Ag4Cr3FeO8 (R-3m)

The starting structure is that of Li4MnNi3O8 (R-3m), with Mn replaced by Fe, Ni replaced by Cr, and Li replaced by Ag.

VASP relaxed the atoms and the lattice in PBE+U, with PBE PAW potentials (O, Cr_pv, Fe_pv, Ag), a 520 eV cutoff, Gaussian smearing of 0.05 eV, U = 3.7 eV on Cr d, U = 5.3 eV on Fe d and 5×5×5 k-points along the computed cell's own vectors. r2SCAN was run once at that geometry, with no U, from the same starting spins. Its potential for Cr has the 3p shell in the core. The spins are collinear and spin–orbit coupling is left out, so no moment has an orbital part. An atom's moment is the part within a sphere round it, so the atoms' moments needn't add up to the cell's. In a test, such moments on V to Ni lay typically 0.2 to 0.4 μB from measured ordered moments. In a test, a search of spin orders like the one below ended with antiparallel spins for three in four known antiferromagnets, and with parallel ones for seven in eight ferromagnets.

Computing times, on virtual CPUs of a shared Intel Xeon server
Method | k-points | Work | Runs | Total CPU time
PBE+U (VASP) | 5×5×5 | 1 cell of 16 atoms, relaxed | 6 | 74 min
r2SCAN (VASP) | 5×5×5 | 1 cell of 16 atoms, fixed geometry | 1 | 38 min
A total includes any relaxation, mostly from another method's geometry, and further runs for band edges, spin states, other properties or references, whose cells and meshes can differ.

A machine-learned potential finds that the relaxed structure, once disturbed, distorts and gains about 139 meV per atom or more. The PBE+U formation energy is against the pure elements, each relaxed by the same method but with no U on Cr or Fe. It includes the fitted corrections of Wang et al. (2021) that the Materials Project uses: −0.687 eV for each O, −1.999 eV for each Cr and −2.256 eV for each Fe. In a test on known compounds, such values lay typically 0.05 eV per atom from measured enthalpies, and over 0.18 in one case of ten. It doesn't show whether the crystal is stable against other compounds.

The crystal is trigonal (R-3m). Its 16-atom cell in fractional coordinates:
a, b, c = 6.9, 6.9, 6.9 Å; α, β, γ = 52.11°, 52.11°, 52.11°
O 0.2235 0.7265 0.7265
O 0.7765 0.2735 0.2735
O 0.7265 0.7265 0.2235
O 0.2735 0.2735 0.7765
O 0.7752 0.7752 0.7752
O 0.2248 0.2248 0.2248
O 0.7265 0.2235 0.7265
O 0.2735 0.7765 0.2735
Cr 0.5 0 0
Cr 0 0 0.5
Cr 0 0.5 0
Fe 0.5 0.5 0.5
Ag 0 0.5 0.5
Ag 0.5 0.5 0
Ag 0 0 0
Ag 0.5 0 0.5

Spin moments in μB, in the same order of atoms:
PBE+U: −0.11 −0.11 −0.11 −0.11 −0.05 −0.05 −0.11 −0.11 2.97 2.97 2.97 −4.25 0.00 0.00 −0.02 0.00
r2SCAN: −0.12 −0.12 −0.12 −0.12 −0.02 −0.02 −0.12 −0.12 2.90 2.90 2.90 −4.08 0.01 0.01 −0.01 0.01

Property | Method and value
Net spin moment of the 16-atom cell | PBE+U gives 4.00 μB, r2SCAN gives 4.00 μB
Formation energy | PBE+U gives −1.439 eV/atom
Volume | PBE+U gives 11.82 Å³ per atom

In PBE+U the state given has antiparallel spins that don't cancel, and a gap at the computed k-points. Its spins started with sizes of 4 μB on Cr and 5 μB on Fe. The crystal was first relaxed from a start with parallel spins, and two other patterns of signs were then tried at that geometry. The lower lay 16 meV per atom of Cr or Fe below the first state, so it was relaxed in its turn and is the one given. The first had parallel spins, with a net moment of 14.00 μB for this cell. An order that wasn't tried may lie lower. The relaxation kept the symmetry of the atoms and their starting spins. Any distortions of under 0.02 Å were then averaged out.